Relaxed structures: ScCoSi

Films of ScCoSi with (010) faces were cut to different thicknesses. Each has the bulk's composition, and bare surfaces. Indices refer to the conventional cell of the ordered crystal (Pnma). The in-plane lattice was held at the bulk's, and all atoms relaxed.

ScCoSi (Pnma), relaxed in PBEsol (VASP):
{"group": "Pnma", "cell": {"a": 6.389, "b": 3.956, "c": 6.728}, "sites": [["Co", "4c", 0.1513, 0.25, 0.0612], ["Sc", "4c", 0.0088, 0.75, 0.3068], ["Si", "4c", 0.2052, 0.75, 0.8895]]}

The (010) surface of ScCoSi (Pnma), 4.0 Å film, relaxed in PBEsol (VASP):
12
Lattice="6.7281 0 0 0 6.3887 0 0 0 14.9781" pbc="T T F"
Si 5.65 1.056 6.383
Si 4.442 4.251 6.383
Sc 2.28 0.167 6.482
Sc 1.084 3.361 6.482
Co 3.856 2.15 7.03
Co 6.236 5.345 7.03
Co 0.492 1.044 7.948
Co 2.872 4.238 7.948
Sc 5.644 3.027 8.496
Sc 4.448 6.222 8.496
Si 2.286 2.138 8.595
Si 1.078 5.332 8.595

The (010) surface of ScCoSi (Pnma), 5.9 Å film, relaxed in PBEsol (VASP):
18
Lattice="6.7281 0 0 0 6.3887 0 0 0 16.9563" pbc="T T F"
Si 6.3 1.011 6.539
Si 3.792 4.206 6.539
Sc 2.221 0.215 6.565
Co 4.218 1.975 6.584
Sc 1.143 3.41 6.565
Co 5.874 5.17 6.584
Co 0.838 1.404 8.478
Si 2.928 2.243 8.478
Sc 5.476 3.127 8.478
Co 2.526 4.598 8.478
Si 0.436 5.437 8.478
Sc 4.616 6.322 8.478
Sc 2.221 0.215 10.391
Si 6.3 1.011 10.417
Co 4.218 1.975 10.372
Sc 1.143 3.41 10.391
Si 3.792 4.206 10.417
Co 5.874 5.17 10.372

The (010) surface of ScCoSi (Pnma), 7.9 Å film, relaxed in PBEsol (VASP):
24
Lattice="6.7281 0 0 0 6.3887 0 0 0 18.9344" pbc="T T F"
Si 5.988 1.225 6.412
Si 4.105 4.419 6.412
Sc 2.081 0.112 6.531
Sc 1.283 3.307 6.531
Co 3.912 2.185 6.668
Co 6.18 5.379 6.668
Co 0.48 1.023 8.416
Co 2.884 4.217 8.416
Si 2.667 1.911 8.505
Sc 5.419 3.115 8.483
Si 0.697 5.105 8.505
Sc 4.673 6.31 8.483
Si 6.031 1.284 10.429
Si 4.061 4.478 10.429
Sc 2.055 0.079 10.452
Co 3.844 2.171 10.519
Sc 1.309 3.273 10.452
Co 6.248 5.366 10.519
Co 0.548 1.01 12.266
Co 2.816 4.204 12.266
Sc 5.445 3.082 12.403
Sc 4.647 6.276 12.403
Si 2.624 1.97 12.522
Si 0.741 5.164 12.522
